Relaxed structures: Sn3Ge2

One point defect at a time was put into Sn3Ge2: Sn vacancy (site 1 of 3); Ge-on-Sn antisite (site 2 of 3); Sn interstitial. The perfect cell has 30 atoms. Its lattice was held, and the atoms relaxed.

Sn3Ge2 (I-4m2), relaxed in r2SCAN:
{"group": "I-4m2", "cell": {"a": 4.399, "c": 31.099}, "sites": [["Ge", "2a", 0, 0, 0], ["Ge", "2d", 0, 0.5, 0.75], ["Ge", "4f", 0, 0.5, 0.1527], ["Sn", "4e", 0, 0, 0.2014], ["Sn", "4e", 0, 0, 0.3958], ["Sn", "4f", 0, 0.5, 0.5486]]}

Sn3Ge2 (I-4m2), relaxed in PBEsol:
{"group": "I-4m2", "cell": {"a": 4.387, "c": 31.031}, "sites": [["Ge", "2a", 0, 0, 0], ["Ge", "2d", 0, 0.5, 0.75], ["Ge", "4f", 0, 0.5, 0.1527], ["Sn", "4e", 0, 0, 0.2014], ["Sn", "4e", 0, 0, 0.3958], ["Sn", "4f", 0, 0.5, 0.5486]]}

A neutral Sn vacancy (site 1 of 3) in Sn3Ge2 (I-4m2), 30-atom cell, relaxed in r2SCAN:
29
Lattice="4.399 4.399 0 4.399 -8.7979 0 -2.1995 -2.1995 -15.5497" pbc="T T T"
Ge -2.033 -2.242 -15.328
Ge 2.033 -2.157 -15.328
Sn 4.415 -6.782 -14.042
Sn 4.383 -2.016 -14.042
Sn -0.005 -3.896 -12.459
Sn 0.005 -0.503 -12.459
Sn 4.399 -4.399 -12.349
Ge 2.23 -8.856 -10.883
Ge 2.169 -4.34 -10.883
Ge 2.199 0 -10.921
Sn 2.199 -6.598 -9.393
Sn 6.532 -6.626 -9.331
Sn 2.266 -2.172 -9.331
Ge 0 -2.199 -7.853
Ge 4.359 -6.601 -7.792
Ge 4.439 -2.197 -7.792
Sn 4.399 -4.399 -6.276
Sn -0.015 -0.02 -6.283
Sn 4.414 0.02 -6.283
Ge 2.21 -4.379 -4.723
Ge 6.588 -4.419 -4.723
Ge 2.199 0 -4.732
Sn 6.586 -6.6 -3.183
Sn 2.212 -2.198 -3.183
Sn 6.598 -2.199 -3.236
Sn 4.37 -6.696 -1.391
Sn 4.428 -2.102 -1.391
Sn 4.399 2.199 -1.362
Ge 4.399 -4.399 -0.027

A neutral Sn vacancy (site 1 of 3) in Sn3Ge2 (I-4m2), 30-atom cell, relaxed in PBEsol:
29
Lattice="4.3874 4.3874 0 4.3874 -8.7748 0 -2.1937 -2.1937 -15.5157" pbc="T T T"
Ge -1.833 -2.229 -15.138
Ge 1.833 -2.158 -15.138
Sn 4.444 -6.741 -14.052
Sn 4.33 -2.033 -14.052
Sn -0.005 -3.84 -12.56
Sn 0.005 -0.548 -12.56
Sn 4.387 -4.387 -12.328
Ge 2.194 0 -10.988
Ge 2.261 -8.832 -10.912
Ge 2.126 -4.33 -10.912
Sn 2.194 -6.581 -9.406
Sn 6.521 -6.62 -9.359
Sn 2.254 -2.155 -9.359
Ge 0 -2.194 -7.85
Ge 4.352 -6.582 -7.798
Ge 4.423 -2.192 -7.798
Sn 4.387 -4.387 -6.269
Sn -0.013 -0.014 -6.267
Sn 4.4 0.014 -6.267
Ge 2.207 -4.372 -4.696
Ge 6.568 -4.403 -4.696
Ge 2.194 0 -4.691
Sn 6.581 -2.194 -3.189
Sn 2.18 -2.201 -3.136
Sn 2.207 2.201 -3.136
Sn 4.37 -6.73 -1.33
Sn 4.405 -2.045 -1.33
Sn 4.387 2.194 -1.242
Ge 4.387 -4.387 -0.028

A neutral Ge-on-Sn antisite (site 2 of 3) in Sn3Ge2 (I-4m2), 30-atom cell, relaxed in r2SCAN:
30
Lattice="4.399 4.399 0 4.399 -8.7979 0 -2.1995 -2.1995 -15.5497" pbc="T T T"
Ge 2.179 -6.578 -15.518
Ge -2.179 -2.22 -15.518
Ge 2.199 -2.199 -15.485
Sn 4.399 -6.598 -14.042
Sn -0.001 -2.287 -13.95
Sn 4.4 -2.112 -13.95
Ge 0 -4.399 -12.319
Sn 4.373 -4.389 -12.308
Sn 0.026 -0.01 -12.308
Ge 2.088 -4.402 -10.885
Ge 2.311 0.003 -10.885
Ge 2.199 -8.798 -10.805
Sn 2.173 -6.584 -9.318
Sn 2.199 -2.199 -9.348
Sn 2.226 2.185 -9.318
Ge 4.399 -6.598 -7.82
Ge 0.016 -2.188 -7.794
Ge 4.383 -2.211 -7.794
Sn 4.395 -8.788 -6.278
Sn 4.403 -4.408 -6.278
Sn 4.399 0 -6.276
Ge 2.206 -4.406 -4.748
Ge 6.598 -4.399 -4.749
Ge 2.193 0.007 -4.748
Sn 6.592 -6.593 -3.227
Sn 2.199 -2.199 -3.228
Sn 6.605 -2.205 -3.227
Sn 4.399 -6.598 -1.47
Sn 4.408 -2.184 -1.487
Sn 4.39 2.184 -1.487

A neutral Ge-on-Sn antisite (site 2 of 3) in Sn3Ge2 (I-4m2), 30-atom cell, relaxed in PBEsol:
30
Lattice="4.3874 4.3874 0 4.3874 -8.7748 0 -2.1937 -2.1937 -15.5157" pbc="T T T"
Ge 2.17 -6.561 -15.484
Ge -2.17 -2.214 -15.484
Ge 2.194 -2.194 -15.45
Sn 4.387 -6.581 -14.014
Sn -0.001 -2.281 -13.918
Sn 4.388 -2.107 -13.918
Ge 0 -4.387 -12.291
Sn 4.362 -4.379 -12.279
Sn 0.026 -0.008 -12.279
Ge 2.082 -4.391 -10.863
Ge 2.305 0.003 -10.863
Ge 2.194 -8.775 -10.78
Sn 2.167 -6.564 -9.298
Sn 2.194 -2.194 -9.33
Sn 2.22 2.177 -9.298
Ge 4.387 -6.581 -7.805
Ge 0.018 -2.182 -7.777
Ge 4.37 -2.205 -7.777
Sn 4.383 -8.764 -6.265
Sn 4.392 -4.398 -6.265
Sn 4.387 0 -6.263
Ge 2.2 -4.395 -4.737
Ge 6.581 -4.387 -4.738
Ge 2.187 0.008 -4.737
Sn 6.574 -6.575 -3.22
Sn 2.194 -2.194 -3.223
Sn 6.588 -2.2 -3.22
Sn 4.387 -6.581 -1.465
Sn 4.396 -2.177 -1.483
Sn 4.378 2.177 -1.483

A neutral Sn interstitial in Sn3Ge2 (I-4m2), 30-atom cell, relaxed in r2SCAN:
31
Lattice="4.399 4.399 0 4.399 -8.7979 0 -2.1995 -2.1995 -15.5497" pbc="T T T"
Sn 2.235 -9.628 -14.537
Sn 0.113 -2.4 -14.025
Sn 4.364 -2.303 -14.011
Sn 4.164 -6.804 -13.917
Sn 4.436 -4.489 -12.252
Sn 0.104 -4.531 -12.233
Sn 0.232 -0.227 -12.205
Ge 2.315 -8.85 -10.821
Ge 2.268 -4.451 -10.713
Ge 2.356 -0.008 -10.681
Sn 2.262 -6.673 -9.275
Sn 2.263 -2.239 -9.232
Sn 2.255 2.203 -9.248
Ge 4.445 -6.642 -7.768
Ge 4.477 -2.267 -7.766
Ge 0.041 -2.227 -7.772
Sn 4.434 -4.449 -6.262
Sn 0.002 -0.044 -6.289
Sn 4.42 -0.043 -6.31
Ge 6.628 -4.509 -4.754
Ge 2.209 -4.396 -4.806
Ge 2.201 -0.109 -4.842
Sn 6.591 -2.223 -3.371
Sn 2.24 -2.229 -3.253
Sn 2.393 2.024 -3.315
Sn 4.474 -6.412 -1.748
Sn 4.471 -2.099 -1.555
Sn 4.49 2.276 -1.442
Ge 7.36 -4.369 -1.001
Ge 4.296 -4.303 -0.061
Ge 4.438 0.043 -0.008

A neutral Sn interstitial in Sn3Ge2 (I-4m2), 30-atom cell, relaxed in PBEsol:
31
Lattice="4.3874 4.3874 0 4.3874 -8.7748 0 -2.1937 -2.1937 -15.5157" pbc="T T T"
Sn 2.139 -9.491 -14.493
Sn -0.051 -2.532 -14.202
Sn 4.334 -2.356 -13.973
Sn 4.151 -6.836 -13.876
Sn 0.219 -0.38 -12.268
Sn 0.088 -4.534 -12.229
Sn 4.381 -4.525 -12.18
Ge 2.322 -8.85 -10.846
Ge 2.217 -4.438 -10.668
Ge 2.318 -0.034 -10.693
Sn 2.259 -6.685 -9.273
Sn 2.259 -2.229 -9.197
Sn 2.24 2.187 -9.249
Ge 4.432 -6.626 -7.754
Ge 0.035 -2.226 -7.751
Ge 4.481 -2.279 -7.746
Sn 4.406 -0.054 -6.295
Sn 0.009 -0.037 -6.26
Sn 4.439 -4.445 -6.228
Ge 2.204 -4.357 -4.794
Ge 2.211 -0.084 -4.795
Ge 6.629 -4.526 -4.708
Sn 6.629 -2.207 -3.394
Sn 2.234 -2.21 -3.215
Sn 2.564 2.026 -3.222
Sn 4.542 -6.379 -1.765
Sn 4.515 -2.049 -1.568
Sn 4.617 2.462 -1.216
Ge 7.211 -4.26 -1.045
Ge 4.28 -4.266 -0.071
Ge 4.404 0.083 -0.004
